Relaxed structures: V2WO8

In V2WO8, every V atom was replaced by Nb or Ta. Each began in the structure of V2WO8, and the atoms and the lattice relaxed within its symmetry.

V2WO8 (P1), relaxed in PBEsol (VASP):
11
Lattice="-0.0013 3.6902 0.0169 0.0316 -0.0177 -3.8735 -9.8434 -1.8416 0.0485" pbc="T T T"
V -9.635 -1.815 -3.758
V -6.112 1.618 -3.785
O -6.081 -0.026 -3.515
O -2.011 0.027 -3.485
O -7.992 1.844 -3.493
O -4.172 1.838 -3.45
O -0.343 1.867 -3.485
W -2.413 1.874 -3.235
O -9.824 -1.804 -1.502
O -6.094 1.785 -1.527
O -2.364 1.885 -1.459

Nb2WO8 (Cm), relaxed in PBEsol (VASP):
{"group": "Cm", "cell": {"a": 21.035, "b": 3.803, "c": 3.847, "beta": 90.23}, "sites": [["Nb", "2a", 0.0063, 0, 0.0581], ["Nb", "2a", 0.187, 0, 0.0595], ["O", "2a", 0.0927, 0, 0.0776], ["O", "2a", 0.1954, 0.5, 0.1042], ["O", "2a", 0.1969, 0, 0.5885], ["O", "2a", 0.2913, 0, 0.0924], ["O", "2a", 0.3804, 0, 0.5981], ["O", "2a", 0.3927, 0.5, 0.0916], ["O", "2a", 0.4763, 0, 0.0871], ["O", "2a", 0.4959, 0.5, 0.5795], ["W", "2a", 0.3742, 0, 0.1257]]}

Ta2WO8 (Cm), relaxed in PBEsol (VASP):
{"group": "Cm", "cell": {"a": 21.003, "b": 3.83, "c": 3.825, "beta": 90.01}, "sites": [["O", "2a", 0.0931, 0, 0.0869], ["O", "2a", 0.1952, 0.5, 0.0869], ["O", "2a", 0.1973, 0, 0.5869], ["O", "2a", 0.2909, 0, 0.0876], ["O", "2a", 0.3806, 0, 0.588], ["O", "2a", 0.3932, 0.5, 0.0879], ["O", "2a", 0.4772, 0, 0.0871], ["O", "2a", 0.4952, 0.5, 0.5869], ["Ta", "2a", 0.0056, 0, 0.0868], ["Ta", "2a", 0.1867, 0, 0.087], ["W", "2a", 0.3741, 0, 0.0904]]}

Ta2WO8 (P1), held on the lattice of V2WO8, relaxed in PBEsol (VASP):
11
Lattice="-0.0009 3.6901 0.0169 0.0317 -0.0176 -3.874 -9.8436 -1.8426 0.0488" pbc="T T T"
Ta -9.72 1.838 -3.64
O -7.954 2.036 -3.619
O -2.112 -0.02 -3.351
O -0.426 1.824 -3.433
O -4.138 1.811 -3.215
W -2.436 1.826 -2.985
O -6.265 1.749 -1.842
O -0.105 3.639 -1.647
O -2.384 1.832 -1.231
O -5.63 -0.025 -0.007
Ta -6.092 1.838 0.005
